Computed properties of Ge2VPS5 (P3m1)

Ge2VPS5 was derived from Ge2VSbTe5 (P3m1; itself made from Ge2Sb2Te5 by substitution) by replacing Te by S, then replacing Sb by P.

How was it computed?
Structure relaxed by rVV10 in our DFT code. Also run on that structure: LDA (VASP).

Computing times, on virtual CPUs of a shared Intel Xeon (Granite Rapids) server
Method | k-points | One run
rVV10 (our DFT code) | 10×10×2 | 97 s on 2 CPUs
LDA (VASP) | 10×10×2 | not given
One run is the wall time to compute the 9-atom cell from scratch, at fixed geometry with those k-points, plus any analysis of its bands, orbitals and charges, which differs between methods.

A machine-learned potential finds that this structure, once disturbed, distorts and gains at least 69 meV per atom. The density of states is a broadened average over interpolated bands, and can be 20% or more from the value at the Fermi level itself. The formation energy's elemental references include orthorhombic P and the S8 molecule. Bulk Ge2VPS5 was computed with parallel spins. At its relaxed geometry under rVV10, the lower of two antiparallel starts ends within 15 meV per magnetic atom, so the true order is left open. The geometry comes from the rVV10 functional, which tends to make lattice constants too large, by up to about 3%.

Where are the atoms?
The crystal is trigonal (P3m1). Its primitive cell in JSON:
{"lattice_angstrom": [[3.6697, 0.0, 0.0], [-1.8349, 3.1781, 0.0], [0.0, 0.0, 15.0668]], "species": ["V", "Ge", "Ge", "P", "S", "S", "S", "S", "S"], "fractional": [[0.0, 0.0, 0.6688], [0.3333, 0.6667, 0.8924], [0.6667, 0.3333, 0.1213], [0.0, 0.0, 0.3417], [0.0, 0.0, 0.9888], [0.6667, 0.3333, 0.7641], [0.3333, 0.6667, 0.2155], [0.3333, 0.6667, 0.5916], [0.6667, 0.3333, 0.4157]]}

What does the calculation predict?
Formation energy (eV/atom): rVV10 gives −0.408
Spin moment per atom (μB): rVV10 gives 0.20, LDA gives 0.20
Volume per atom (Å³): rVV10 gives 19.52
Density of states at E_F (states/eV per atom): rVV10 gives 0.58, LDA gives 0.67

It has no band gap in rVV10. r2SCAN in our DFT code has no result, as it didn't converge within the allowed steps.